Relaxed structures: Sn4Se3Te

Biaxial strain was applied to a sheet of Sn4Se3Te in its plane. Positive strain is tensile. Only the atoms relaxed in the strained cells.

A sheet of Sn4Se3Te, relaxed in HSE06 (VASP):
8
Lattice="4.2825 0 0 0 9.08 0 0 0 16.0551" pbc="T T F"
Te 3.212 6.562 6.618
Sn 1.071 8.682 6.675
Sn 1.071 3.927 6.787
Se 3.212 2.06 6.936
Se 1.071 4.329 9.441
Se 1.071 8.856 9.363
Sn 3.212 6.193 9.5
Sn 3.212 1.631 9.584

A sheet of Sn4Se3Te, relaxed in PBEsol (VASP):
8
Lattice="4.297 0 0 0 8.602 0 0 0 16.0551" pbc="T T F"
Te 3.223 6.111 6.52
Se 3.223 1.818 6.815
Sn 1.074 3.812 6.827
Sn 1.074 8.321 6.803
Sn 3.223 6.008 9.423
Sn 3.223 1.703 9.507
Se 1.074 3.981 9.512
Se 1.074 8.263 9.495

A sheet of Sn4Se3Te, relaxed in r2SCAN (VASP):
8
Lattice="4.2596 0 0 0 9.2614 0 0 0 16.0551" pbc="T T F"
Te 3.195 6.721 6.64
Sn 1.065 8.825 6.636
Sn 1.065 3.976 6.768
Se 3.195 2.135 6.968
Se 1.065 9.062 9.33
Se 1.065 4.442 9.42
Sn 3.195 6.291 9.527
Sn 3.195 1.632 9.613

A sheet of Sn4Se3Te, +0.75% biaxial strain in its plane, relaxed in HSE06 (VASP):
8
Lattice="4.3121 0 0 0 9.1604 0 0 0 16.0551" pbc="T T F"
Te 3.234 6.633 6.628
Sn 1.078 8.742 6.674
Sn 1.078 3.949 6.789
Se 3.234 2.095 6.938
Se 1.078 4.382 9.436
Se 1.078 8.95 9.357
Sn 3.234 6.232 9.503
Sn 3.234 1.632 9.578

A sheet of Sn4Se3Te, +0.75% biaxial strain in its plane, relaxed in PBEsol (VASP):
8
Lattice="4.3294 0 0 0 8.6654 0 0 0 16.0551" pbc="T T F"
Te 3.247 6.175 6.534
Se 3.247 1.856 6.817
Sn 1.082 3.828 6.832
Sn 1.082 8.369 6.793
Sn 3.247 6.017 9.43
Sn 3.247 1.679 9.502
Se 1.082 4.037 9.51
Se 1.082 8.351 9.483

A sheet of Sn4Se3Te, +0.75% biaxial strain in its plane, relaxed in r2SCAN (VASP):
8
Lattice="4.2924 0 0 0 9.3267 0 0 0 16.0551" pbc="T T F"
Te 3.219 6.778 6.647
Sn 1.073 8.874 6.64
Sn 1.073 3.995 6.768
Se 3.219 2.162 6.969
Se 1.073 9.138 9.329
Se 1.073 4.485 9.415
Sn 3.219 6.321 9.528
Sn 3.219 1.636 9.607

A sheet of Sn4Se3Te, +1.5% biaxial strain in its plane, relaxed in HSE06 (VASP):
8
Lattice="4.3442 0 0 0 9.2286 0 0 0 16.0551" pbc="T T F"
Te 3.258 6.694 6.639
Sn 1.086 8.791 6.673
Sn 1.086 3.966 6.788
Se 3.258 2.126 6.94
Se 1.086 4.428 9.43
Se 1.086 9.032 9.351
Sn 3.258 6.264 9.507
Sn 3.258 1.631 9.574

A sheet of Sn4Se3Te, +1.5% biaxial strain in its plane, relaxed in PBEsol (VASP):
8
Lattice="4.3616 0 0 0 8.7299 0 0 0 16.0551" pbc="T T F"
Te 3.271 6.237 6.546
Se 3.271 1.89 6.822
Sn 1.09 3.844 6.834
Sn 1.09 8.417 6.786
Sn 3.271 6.036 9.436
Sn 3.271 1.665 9.499
Se 1.09 4.088 9.507
Se 1.09 8.436 9.473

A sheet of Sn4Se3Te, +1.5% biaxial strain in its plane, relaxed in r2SCAN (VASP):
8
Lattice="4.3243 0 0 0 9.3961 0 0 0 16.0551" pbc="T T F"
Sn 1.081 8.926 6.64
Te 3.243 6.84 6.656
Sn 1.081 4.013 6.772
Se 3.243 2.193 6.969
Se 1.081 9.22 9.324
Se 1.081 4.53 9.412
Sn 3.243 6.355 9.53
Sn 3.243 1.635 9.6

A sheet of Sn4Se3Te, +2.25% biaxial strain in its plane, relaxed in HSE06 (VASP):
8
Lattice="4.3763 0 0 0 9.2968 0 0 0 16.0551" pbc="T T F"
Te 3.282 6.753 6.646
Sn 1.094 8.839 6.673
Sn 1.094 3.984 6.791
Se 3.282 2.156 6.942
Se 1.094 9.112 9.346
Se 1.094 4.475 9.426
Sn 3.282 6.298 9.509
Sn 3.282 1.632 9.568

A sheet of Sn4Se3Te, +2.25% biaxial strain in its plane, relaxed in PBEsol (VASP):
8
Lattice="4.3939 0 0 0 8.7944 0 0 0 16.0551" pbc="T T F"
Te 3.295 6.299 6.558
Se 3.295 1.924 6.826
Sn 1.098 3.86 6.836
Sn 1.098 8.464 6.779
Sn 3.295 6.057 9.442
Sn 3.295 1.653 9.495
Se 1.098 4.137 9.504
Se 1.098 8.518 9.463

A sheet of Sn4Se3Te, +2.25% biaxial strain in its plane, relaxed in r2SCAN (VASP):
8
Lattice="4.3563 0 0 0 9.4655 0 0 0 16.0551" pbc="T T F"
Sn 1.089 8.976 6.642
Te 3.267 6.901 6.664
Sn 1.089 4.03 6.774
Se 3.267 2.223 6.97
Se 1.089 9.301 9.32
Se 1.089 4.576 9.407
Sn 3.267 6.39 9.531
Sn 3.267 1.637 9.593
